Relaxed structures: MgCu2SiS3Se

In MgCu2SiS3Se, one S atom in 12 (site 2 of 2) was replaced by As, Br or Te. All runs used one cell of 32 atoms, in which the atoms and the lattice relaxed.

MgCu2SiS3Se (Cm), relaxed in PBEsol:
{"group": "Cm", "cell": {"a": 7.698, "b": 7.706, "c": 6.378, "beta": 126.48}, "sites": [["Cu", "4b", 0.0004, 0.2362, 0.0005], ["Mg", "2a", 0.4918, 0, 0.4706], ["S", "2a", 0.3888, 0.5, 0.7391], ["S", "4b", 0.3619, 0.2768, 0.2298], ["Se", "2a", 0.3528, 0, 0.7508], ["Si", "2a", 0.4844, 0.5, 0.4835]]}

MgCu2SiS3Se (Cm), relaxed in r2SCAN+rVV10:
{"group": "Cm", "cell": {"a": 7.708, "b": 7.701, "c": 6.411, "beta": 126.37}, "sites": [["Cu", "4b", 0.0003, 0.236, 0.0002], ["Mg", "2a", 0.4921, 0, 0.4723], ["S", "2a", 0.3869, 0.5, 0.7346], ["S", "4b", 0.364, 0.2766, 0.2336], ["Se", "2a", 0.3507, 0, 0.7471], ["Si", "2a", 0.4842, 0.5, 0.4831]]}

MgCu2SiS3Se (Cm), relaxed in B3LYP:
{"group": "Cm", "cell": {"a": 7.843, "b": 7.803, "c": 6.618, "beta": 125.8}, "sites": [["Cu", "4b", 0.4988, 0.2627, 0.9985], ["Mg", "2a", 0.4946, 0, 0.4769], ["S", "2a", 0.3842, 0.5, 0.7253], ["S", "4b", 0.3684, 0.2768, 0.2424], ["Se", "2a", 0.3452, 0, 0.7382], ["Si", "2a", 0.4842, 0.5, 0.4824]]}

As substituting for S (site 2 of 2) in MgCu2SiS3Se (Cm), 1 in 12, relaxed in r2SCAN:
32
Lattice="0.0151 7.7762 0.0156 -7.6779 -3.8926 5.2315 7.7855 3.9139 5.2021" pbc="T T T"
Si -1.94 0.011 2.532
Mg -1.81 3.905 2.462
Si 1.899 3.88 2.511
Mg 2.005 7.723 2.596
S -3.656 0.026 3.821
Se -3.971 3.851 3.863
S 0.197 3.939 3.868
Se 3.733 3.93 3.911
S 4.105 7.809 3.898
Se -0.176 0.027 3.97
Cu -3.772 -1.852 5.132
Cu -3.834 1.837 5.241
Cu 0.043 2.111 5.229
Cu 3.954 5.954 5.235
Cu 3.95 9.672 5.237
Cu -7.638 2.046 5.251
Cu 0.048 5.741 5.266
As -5.75 -1.839 6.373
S 1.978 1.749 6.431
S 5.879 5.656 6.439
S 1.996 6.052 6.443
S -5.744 1.772 6.503
S -1.901 2.186 6.462
S -1.902 5.631 6.463
S 5.879 9.981 6.453
Mg -1.851 0.019 7.666
Mg 2.066 3.889 7.682
Si 1.975 7.79 7.721
Si -1.92 3.903 7.761
S 0.249 7.746 9.004
Se -0.075 3.917 9.113
Cu 0.052 1.822 10.331

As substituting for S (site 2 of 2) in MgCu2SiS3Se (Cm), 1 in 12, relaxed in PBEsol:
32
Lattice="0.0213 7.7618 0.0197 -7.6548 -3.8888 5.1644 7.7612 3.9157 5.1383" pbc="T T T"
Mg -1.796 3.9 2.422
Si -1.936 0.016 2.504
Si 1.894 3.87 2.477
Mg 2.002 7.71 2.564
S -3.648 0.028 3.806
Se -3.947 3.842 3.843
S 0.197 3.939 3.846
Se -0.173 0.038 3.95
Se 3.725 3.929 3.883
S 4.091 7.812 3.88
Cu -3.743 -1.851 5.056
Cu -3.813 1.835 5.183
Cu -7.615 2.028 5.193
Cu 0.046 2.115 5.17
Cu 0.062 5.738 5.204
Cu 3.937 5.955 5.164
Cu 3.942 9.666 5.185
As -5.735 -1.839 6.255
S 1.971 1.752 6.33
S 5.854 5.659 6.338
S 1.997 6.041 6.347
S -5.721 1.769 6.401
S -1.891 2.187 6.361
S -1.883 5.624 6.361
S 5.864 9.975 6.357
Mg -1.846 0.021 7.554
Mg 2.063 3.882 7.586
Si 1.975 7.779 7.632
Si -1.909 3.901 7.67
S 0.245 7.721 8.917
Se -0.067 3.906 9.035
Cu 0.031 1.803 10.186

As substituting for S (site 2 of 2) in MgCu2SiS3Se (Cm), 1 in 12, relaxed in r2SCAN+rVV10:
32
Lattice="0.0174 7.758 0.0165 -7.6573 -3.8852 5.203 7.7627 3.9077 5.172" pbc="T T T"
Mg -1.805 3.897 2.443
Si -1.935 0.013 2.521
Si 1.894 3.871 2.495
Mg 1.998 7.707 2.586
S -3.649 0.027 3.806
Se -3.955 3.841 3.847
S 0.193 3.931 3.848
Se 3.725 3.922 3.892
S 4.092 7.795 3.883
Se -0.175 0.029 3.958
Cu -3.76 -1.849 5.101
Cu -3.822 1.833 5.213
Cu -7.616 2.038 5.225
Cu 0.043 2.109 5.201
Cu 0.052 5.727 5.238
Cu 3.944 5.941 5.205
Cu 3.941 9.654 5.21
As -5.737 -1.837 6.33
S 1.972 1.747 6.392
S -1.895 2.181 6.425
S -1.894 5.618 6.423
S 5.864 5.649 6.399
S 1.993 6.035 6.405
S 5.865 9.962 6.415
S -5.726 1.771 6.467
Mg -1.849 0.018 7.615
Mg 2.059 3.879 7.638
Si -1.915 3.895 7.721
Si 1.971 7.772 7.679
S 0.243 7.724 8.954
Se -0.072 3.909 9.07
Cu 0.047 1.812 10.264

As substituting for S (site 2 of 2) in MgCu2SiS3Se (Cm), 1 in 12, relaxed in HSE06:
32
Lattice="0.0238 7.799 0.016 -7.7098 -3.9126 5.3134 7.7876 3.9343 5.2394" pbc="T T T"
S 1.945 5.694 1.319
Mg -1.822 3.919 2.501
Si 1.894 3.918 2.548
Si -1.944 0.011 2.565
Mg 1.978 7.766 2.628
S -3.663 0.035 3.832
Se -3.983 3.858 3.903
Se 3.727 3.938 3.934
S 0.194 3.958 3.89
S 4.109 7.827 3.905
Se -0.201 0.016 4.013
Cu -3.802 -1.852 5.171
Cu -3.861 1.842 5.313
Cu -7.661 2.035 5.337
Cu 0.023 2.114 5.272
Cu 0.013 5.753 5.341
Cu 3.963 5.971 5.282
Cu 3.949 9.698 5.28
As -5.757 -1.821 6.474
S 1.965 1.745 6.52
S 5.91 5.675 6.516
S 1.992 6.074 6.526
S 5.885 10.025 6.532
S -1.915 2.193 6.573
S -1.942 5.636 6.586
Mg -1.88 0.017 7.773
Mg 2.051 3.899 7.756
Si 1.975 7.808 7.797
Si -1.946 3.904 7.866
S 0.253 7.756 9.079
Se -0.087 3.927 9.204
Cu 0.021 1.812 10.409

Br substituting for S (site 2 of 2) in MgCu2SiS3Se (Cm), 1 in 12, spin-polarized, relaxed in r2SCAN:
32
Lattice="-0.011 7.77 0.1187 -7.6458 -3.7954 5.2719 7.7501 3.9526 5.3411" pbc="T T T"
Cu 0.005 5.861 0.134
Si -1.916 0.079 2.573
Mg -1.772 3.95 2.574
Mg 1.994 7.627 2.693
Si 1.845 3.977 2.856
S -3.631 0.058 3.884
Se -3.943 3.799 3.919
Se -0.12 0.197 3.989
S 4.037 7.916 4.039
S 0.114 4.139 4.142
Se 3.739 4.074 4.154
Cu -3.514 5.84 5.062
Cu -3.818 1.837 5.381
Cu 0.019 2.232 5.403
Cu -0.009 5.977 5.496
Cu 3.936 6.12 5.46
Cu 3.911 9.739 5.479
Br -5.717 -2.038 6.207
S -5.736 1.789 6.644
S 1.965 1.846 6.584
S -1.928 2.313 6.641
S 5.871 5.768 6.633
S 1.965 6.155 6.64
S -1.947 5.785 6.686
S 5.839 10.071 6.728
Mg -1.892 0.147 7.84
Mg 2.051 3.986 7.851
Si 1.938 7.86 7.949
Si -1.935 4.04 7.951
S 0.199 7.754 9.216
Se -0.093 4.011 9.31
Cu -0.194 1.823 10.3

Br substituting for S (site 2 of 2) in MgCu2SiS3Se (Cm), 1 in 12, spin-polarized, relaxed in PBEsol:
32
Lattice="-0.0063 7.7392 0.1195 -7.6142 -3.7833 5.2017 7.7275 3.943 5.2858" pbc="T T T"
Cu 0.007 5.821 0.145
Si -1.908 0.078 2.543
Mg -1.749 3.935 2.538
Mg 1.998 7.562 2.674
Si 1.851 3.906 2.811
S -3.622 0.059 3.862
Se -3.917 3.775 3.892
Se -0.115 0.214 3.965
S 4.027 7.913 4.024
S 0.123 4.134 4.112
Se 3.736 4.083 4.133
Cu -3.518 5.815 5.003
Cu -3.795 1.822 5.325
Cu 0.025 2.239 5.341
Cu 0.003 5.965 5.43
Cu 3.929 6.121 5.405
Cu 3.906 9.729 5.423
Br -5.701 -2.021 6.122
S -5.708 1.757 6.534
S 1.961 1.844 6.479
S -1.915 2.304 6.536
S 5.854 5.755 6.536
S 1.966 6.135 6.542
S -1.931 5.769 6.578
S 5.824 10.034 6.634
Mg -1.875 0.149 7.742
Mg 2.06 3.971 7.746
Si -1.917 4.028 7.855
Si 1.942 7.834 7.863
S 0.205 7.71 9.137
Se -0.075 3.996 9.218
Cu -0.173 1.817 10.171

Br substituting for S (site 2 of 2) in MgCu2SiS3Se (Cm), 1 in 12, spin-polarized, relaxed in r2SCAN+rVV10:
32
Lattice="-0.0097 7.7421 0.1212 -7.618 -3.7809 5.2457 7.7232 3.9418 5.3194" pbc="T T T"
Cu 0.005 5.832 0.139
Si -1.908 0.083 2.563
Mg -1.759 3.937 2.558
Mg 1.987 7.594 2.681
Si 1.843 3.95 2.85
S -3.622 0.059 3.871
Se -3.921 3.777 3.904
Se -0.115 0.207 3.975
S 4.019 7.901 4.027
S 0.113 4.13 4.129
Se 3.733 4.07 4.146
Cu -3.506 5.815 5.036
Cu -3.803 1.824 5.363
Cu 0.019 2.23 5.383
Cu 3.924 6.113 5.44
Cu -0.009 5.965 5.471
Cu 3.901 9.712 5.461
Br -5.7 -2.026 6.17
S -5.714 1.774 6.612
S 1.959 1.843 6.553
S -1.921 2.308 6.611
S 5.854 5.756 6.601
S 1.96 6.132 6.609
S -1.942 5.773 6.652
S 5.82 10.039 6.702
Mg -1.886 0.149 7.801
Mg 2.046 3.972 7.815
Si -1.926 4.033 7.917
Si 1.935 7.831 7.918
S 0.197 7.72 9.179
Se -0.087 4.001 9.273
Cu -0.193 1.816 10.246

Br substituting for S (site 2 of 2) in MgCu2SiS3Se (Cm), 1 in 12, spin-polarized, relaxed in HSE06:
32
Lattice="-0.0116 7.8008 0.1182 -7.6765 -3.8109 5.3224 7.7807 3.9666 5.39" pbc="T T T"
Cu 0.004 5.887 0.126
S 1.917 5.613 1.41
Si -1.923 0.079 2.598
Mg -1.787 3.965 2.601
Mg 1.998 7.66 2.721
Si 1.854 4.008 2.876
S -3.642 0.061 3.893
Se -3.97 3.821 3.937
Se -0.132 0.185 4.008
S 4.059 7.935 4.049
S 0.12 4.149 4.151
Se 3.746 4.081 4.172
Cu -3.54 5.866 5.118
Cu -3.838 1.862 5.423
Cu 0.014 2.227 5.438
Cu -0.011 5.994 5.543
Cu 3.954 6.128 5.506
Cu 3.923 9.774 5.519
Br -5.735 -2.054 6.29
S 1.972 1.845 6.668
S -1.935 2.328 6.729
S 5.9 5.782 6.718
S 1.974 6.183 6.72
S -1.957 5.801 6.773
S 5.862 10.118 6.814
Mg -1.896 0.146 7.922
Mg 2.056 4.001 7.926
Si -1.942 4.054 8.026
Si 1.947 7.889 8.019
S 0.21 7.79 9.279
Se -0.102 4.028 9.377
Cu -0.175 1.838 10.408

Br substituting for S (site 2 of 2) in MgCu2SiS3Se (Cm), 1 in 12, spin-polarized, relaxed in B3LYP:
32
Lattice="-0.0051 7.887 0.1127 -7.7717 -3.8651 5.4393 7.8797 4.0116 5.5036" pbc="T T T"
Cu 0.007 5.962 0.112
S -1.908 1.832 1.378
S 1.94 5.704 1.453
S -1.936 6.205 1.467
Si -1.944 0.071 2.65
Mg -1.816 4.005 2.677
Mg 2.035 7.753 2.781
Si 1.893 4.066 2.916
S -3.68 0.053 3.957
Se -4.022 3.873 4.009
Se -0.129 0.16 4.072
S 4.119 8.015 4.106
Se 3.81 4.126 4.23
S 0.134 4.166 4.203
Cu -3.574 5.935 5.239
Cu -3.893 1.894 5.537
Cu 0.021 2.233 5.544
Cu 0.003 6.028 5.639
Cu 4 6.185 5.617
Cu 3.97 9.901 5.621
Br -5.811 -2.113 6.446
S 2 1.865 6.832
S -1.951 2.335 6.886
S -1.964 5.848 6.923
S 2.002 6.242 6.886
Mg -1.909 0.131 8.09
Mg 2.087 4.039 8.115
Si -1.961 4.083 8.189
Si 1.976 7.975 8.185
S 0.218 7.886 9.452
Se -0.099 4.062 9.555
Cu -0.186 1.861 10.645

Te substituting for S (site 2 of 2) in MgCu2SiS3Se (Cm), 1 in 12, relaxed in r2SCAN:
32
Lattice="0.0028 7.7904 0.0282 -7.7319 -3.8791 5.234 7.8541 3.9168 5.2372" pbc="T T T"
Si -1.965 0.036 2.526
Mg -1.836 3.917 2.465
Si 1.913 3.972 2.622
Mg 2.031 7.589 2.797
S -3.686 0.036 3.813
Se -4.01 3.849 3.85
S 0.185 3.97 3.908
S 4.175 7.843 3.949
Se -0.209 0.055 3.993
Se 3.772 3.962 3.956
Cu -3.631 5.918 5.067
Cu -3.853 1.847 5.257
Cu -7.713 2.048 5.265
Cu 0.046 2.13 5.276
Cu 0.075 5.778 5.293
Cu 3.96 5.986 5.277
Cu 3.977 9.703 5.297
Te -5.789 -1.884 6.375
S -5.79 1.789 6.52
S 1.999 1.77 6.458
S -1.923 2.219 6.486
S -1.875 5.669 6.49
S 5.888 5.675 6.474
S 2.009 6.087 6.472
S 5.926 10.009 6.501
Mg -1.85 0.041 7.681
Mg 2.09 3.921 7.707
Si -1.918 3.949 7.781
Si 1.982 7.816 7.759
S 0.24 7.747 9.024
Se -0.073 3.935 9.122
Cu -0.086 1.808 10.268

Te substituting for S (site 2 of 2) in MgCu2SiS3Se (Cm), 1 in 12, relaxed in PBEsol:
32
Lattice="0.0048 7.7702 0.0331 -7.7022 -3.8675 5.1615 7.8282 3.9122 5.1764" pbc="T T T"
Cu 0.017 5.9 0.039
Mg -1.821 3.91 2.42
Si -1.959 0.041 2.495
Si 1.907 3.951 2.587
Mg 2.03 7.537 2.798
S -3.679 0.04 3.79
Se -3.985 3.838 3.822
S 0.181 3.969 3.882
Se 3.767 3.961 3.926
S 4.168 7.842 3.941
Se -0.212 0.072 3.976
Cu -3.615 5.902 4.999
Cu -3.835 1.842 5.195
Cu 0.049 2.14 5.217
Cu 0.086 5.775 5.226
Cu 3.943 5.98 5.209
Cu 3.966 9.696 5.245
Te -5.767 -1.904 6.285
S -5.768 1.781 6.407
S 1.992 1.774 6.352
S -1.915 2.223 6.379
S -1.861 5.664 6.382
S 5.865 5.67 6.371
S 2.007 6.078 6.372
S 5.907 9.993 6.404
Mg -1.837 0.05 7.563
Mg 2.092 3.916 7.599
Si -1.905 3.949 7.686
Si 1.979 7.803 7.669
S 0.236 7.721 8.938
Se -0.059 3.926 9.031
Cu -0.081 1.804 10.131

Te substituting for S (site 2 of 2) in MgCu2SiS3Se (Cm), 1 in 12, relaxed in r2SCAN+rVV10:
32
Lattice="0.0028 7.7688 0.029 -7.7104 -3.8677 5.2034 7.8317 3.9066 5.2069" pbc="T T T"
Mg -1.83 3.908 2.445
Si -1.96 0.038 2.513
Si 1.907 3.957 2.605
Mg 2.024 7.559 2.796
S -3.681 0.037 3.794
Se -3.994 3.836 3.829
S 0.181 3.961 3.887
Se 3.765 3.953 3.935
S 4.164 7.826 3.936
Se -0.21 0.059 3.98
Cu -3.622 5.899 5.034
Cu -3.843 1.841 5.228
Cu -7.69 2.042 5.236
Cu 0.046 2.13 5.248
Cu 3.949 5.97 5.246
Cu 0.075 5.763 5.263
Cu 3.967 9.681 5.27
Te -5.774 -1.89 6.338
S 1.993 1.769 6.416
S -1.919 2.215 6.445
S -1.871 5.658 6.449
S 5.873 5.663 6.433
S 2.004 6.069 6.43
S -5.774 1.786 6.479
S 5.911 9.984 6.461
Mg -1.846 0.043 7.63
Si -1.913 3.941 7.738
Mg 2.083 3.911 7.659
Si 1.977 7.795 7.715
S 0.235 7.723 8.973
Se -0.069 3.925 9.074
Cu -0.086 1.802 10.204

Te substituting for S (site 2 of 2) in MgCu2SiS3Se (Cm), 1 in 12, relaxed in HSE06:
32
Lattice="0.002 7.8097 0.0267 -7.7606 -3.8891 5.2868 7.8832 3.9246 5.2882" pbc="T T T"
S 1.948 5.681 1.326
Mg -1.846 3.925 2.501
Si -1.97 0.033 2.553
Si 1.922 3.984 2.646
Mg 2.038 7.627 2.803
S -3.692 0.035 3.827
Se -4.038 3.86 3.872
S 0.193 3.977 3.921
Se -0.212 0.049 4.008
Se 3.776 3.969 3.976
S 4.191 7.855 3.957
Cu -3.645 5.928 5.114
Cu -3.87 1.859 5.306
Cu -7.744 2.051 5.313
Cu 0.044 2.122 5.319
Cu 0.069 5.794 5.342
Cu 3.979 5.992 5.328
Cu 3.99 9.726 5.339
Te -5.809 -1.868 6.443
S 2.007 1.766 6.546
S -1.928 2.225 6.575
S -1.885 5.676 6.579
S 5.915 5.681 6.564
S 2.017 6.103 6.556
S 5.947 10.035 6.589
Mg -1.856 0.037 7.768
Mg 2.096 3.927 7.793
Si 1.99 7.831 7.833
Si -1.925 3.954 7.86
S 0.25 7.767 9.09
Se -0.083 3.943 9.195
Cu -0.083 1.817 10.371

Te substituting for S (site 2 of 2) in MgCu2SiS3Se (Cm), 1 in 12, relaxed in B3LYP:
32
Lattice="0.0016 7.8834 0.0239 -7.8389 -3.9277 5.4181 7.9605 3.9588 5.4129" pbc="T T T"
S 1.967 5.738 1.377
Si -1.988 0.028 2.611
Mg -1.871 3.958 2.58
Si 1.94 4.028 2.71
Mg 2.059 7.718 2.827
S -3.723 0.03 3.899
Se -4.079 3.902 3.953
S 0.196 4.01 3.995
S 4.221 7.917 4.014
Se -0.198 0.038 4.069
Se 3.815 4.002 4.052
Cu -3.688 5.992 5.251
Cu -3.909 1.886 5.428
Cu -7.831 2.067 5.434
Cu 0.041 2.125 5.437
Cu 0.064 5.847 5.467
Cu 4.014 6.04 5.453
Cu 4.024 9.808 5.453
Te -5.867 -1.872 6.611
S 2.027 1.782 6.728
S 5.972 5.733 6.741
S 2.034 6.152 6.738
S -1.945 2.232 6.755
S -1.904 5.729 6.759
S 6.003 10.115 6.763
Mg -1.873 0.031 7.977
Si -1.947 3.984 8.046
Mg 2.116 3.961 7.994
Si 2.008 7.902 8.021
S 0.253 7.847 9.295
Se -0.088 3.974 9.396
Cu -0.081 1.84 10.638
